Crystal record: Al3Nb3C4 (P3m1)

Al3Nb3C4 was built from Hf3Ti3C4 (P3m1; itself made from Ti3C2 by substitution) by replacing Ti by Nb, then replacing Hf by Al.

The geometry is from r2SCAN (VASP, 520 eV cutoff) under symmetry constraints. Values from PBEsol (GPAW) and the machine-learned potential MACE-MPA-0 follow a separate relaxation.

Computing times, on virtual CPUs of a shared Intel Xeon server
Method | k-points | One run
r2SCAN (VASP) | 11×11×2 | not given
r2SCAN (GPAW) | 11×11×2 | 6.6 min on 2 CPUs
PBEsol (GPAW) | 11×11×2 | 2.2 min on 2 CPUs
MACE-MPA-0 | n/a | under 1 s on 1 CPU
One run is the wall time to compute the 10-atom cell from scratch, at fixed geometry with those k-points, plus any analysis of its bands, orbitals and charges, which differs between methods.

A machine-learned potential finds that this structure, once disturbed, distorts and gains at least 159 meV per atom. The formation energy's elemental references include diamond-cubic C. The density of states is a broadened average over interpolated bands, and can be 20% or more from the value at the Fermi level itself. A review of the runs doubts the density of states, as the average over energy may be far from the value at the Fermi level itself, and can even change the other way.

Method | Formation energy (eV/atom) | Volume per atom (Å³) | Density of states at E_F (states/eV per atom)
r2SCAN | 0.001 | 12.56 | 0.53
PBEsol | 0.088 | 12.37 | 0.57
MACE-MPA-0 | 0.047 | 12.68 | n/a

It has no band gap in r2SCAN, and the states at the Fermi level are mainly Nb d.

At 0 K, MACE-MPA-0 finds it unstable, with imaginary vibration at the zone centre (down to 86i cm⁻¹).

{"space_group": "P3m1 (No. 156)", "abc_angstrom": [3.12, 3.12, 14.903], "angles": [90, 90, 120], "sites": [["C", "1c", 0.6667, 0.3333, 0.9207], ["C", "1b", 0.3333, 0.6667, 0.4154], ["C", "1c", 0.6667, 0.3333, 0.5825], ["C", "1b", 0.3333, 0.6667, 0.0857], ["Nb", "1b", 0.3333, 0.6667, 0.8416], ["Nb", "1c", 0.6667, 0.3333, 0.1584], ["Nb", "1b", 0.3333, 0.6667, 0.6552], ["Al", "1c", 0.6667, 0.3333, 0.35], ["Al", "1a", 0, 0, 0.0007], ["Al", "1a", 0, 0, 0.4897]]}